Relaxed structures: Mg4ZnO5

In Mg4ZnO5, every Mg atom was replaced by Ca or Cd. Each began in the structure of Mg4ZnO5, and the atoms and the lattice relaxed within its symmetry.

Mg4ZnO5 (I4/m), relaxed in revPBE (SIESTA):
{"group": "I4/m", "cell": {"a": 6.833, "c": 4.323}, "sites": [["Mg", "8h", 0.1019, 0.2995, 0.5], ["O", "2b", 0, 0, 0.5], ["O", "8h", 0.1022, 0.3037, 0], ["Zn", "2a", 0, 0, 0]]}

Ca4ZnO5 (I4/m), relaxed in revPBE (SIESTA):
{"group": "I4/m", "cell": {"a": 7.542, "c": 4.82}, "sites": [["Ca", "8h", 0.1017, 0.2959, 0.5], ["O", "2b", 0, 0, 0.5], ["O", "8h", 0.0945, 0.2903, 0], ["Zn", "2a", 0, 0, 0]]}

Cd4ZnO5 (I4/m), relaxed in r2SCAN (GPAW):
{"group": "I4/m", "cell": {"a": 7.298, "c": 4.654}, "sites": [["Cd", "8h", 0.0985, 0.2975, 0.5], ["O", "2b", 0, 0, 0.5], ["O", "8h", 0.0879, 0.2818, 0], ["Zn", "2a", 0, 0, 0]]}

Cd4ZnO5 (I4/m), relaxed in revPBE (SIESTA):
{"group": "I4/m", "cell": {"a": 7.472, "c": 4.747}, "sites": [["Cd", "8h", 0.0989, 0.2973, 0.5], ["O", "2b", 0, 0, 0.5], ["O", "8h", 0.0879, 0.2826, 0], ["Zn", "2a", 0, 0, 0]]}
